Relaxed structures: TaNbCo6

In TaNbCo6, one Ta atom in 4 was replaced by Ti, Mo or Hf. All runs used one cell of 32 atoms, in which the atoms and the lattice relaxed.

TaNbCo6 (P4/mmm), relaxed in PBEsol (VASP):
{"group": "P4/mmm", "cell": {"a": 5.07, "c": 3.585}, "sites": [["Co", "2f", 0, 0.5, 0], ["Co", "4k", 0.2496, 0.2496, 0.5], ["Nb", "1a", 0, 0, 0], ["Ta", "1c", 0.5, 0.5, 0]]}

Ti substituting for Ta in TaNbCo6 (P4/mmm), 1 in 4, relaxed in PBEsol (VASP):
{"group": "I4/mmm", "cell": {"a": 10.117, "c": 7.156}, "sites": [["Co", "8i", 0, 0.2483, 0], ["Co", "8j", 0, 0.2498, 0.5], ["Co", "16k", 0.1252, 0.3748, 0.25], ["Co", "16m", 0.1243, 0.1243, 0.2478], ["Nb", "8h", 0.2493, 0.2493, 0.5], ["Ta", "2b", 0, 0, 0.5], ["Ta", "4c", 0, 0.5, 0], ["Ti", "2a", 0, 0, 0]]}

Mo substituting for Ta in TaNbCo6 (P4/mmm), 1 in 4, relaxed in PBEsol (VASP):
{"group": "I4/mmm", "cell": {"a": 10.121, "c": 7.16}, "sites": [["Co", "8i", 0, 0.2495, 0], ["Co", "8j", 0, 0.2472, 0.5], ["Co", "16k", 0.1254, 0.3746, 0.25], ["Co", "16m", 0.1237, 0.1237, 0.2535], ["Mo", "2b", 0, 0, 0.5], ["Nb", "8h", 0.2495, 0.2495, 0], ["Ta", "2a", 0, 0, 0], ["Ta", "4c", 0, 0.5, 0]]}

Hf substituting for Ta in TaNbCo6 (P4/mmm), 1 in 4, relaxed in PBEsol (VASP):
{"group": "I4/mmm", "cell": {"a": 10.158, "c": 7.183}, "sites": [["Co", "8i", 0, 0.2505, 0], ["Co", "8j", 0, 0.2526, 0.5], ["Co", "16k", 0.1249, 0.3751, 0.25], ["Co", "16m", 0.1266, 0.1266, 0.2467], ["Hf", "2b", 0, 0, 0.5], ["Nb", "8h", 0.2496, 0.2496, 0.5], ["Ta", "2a", 0, 0, 0], ["Ta", "4c", 0, 0.5, 0]]}
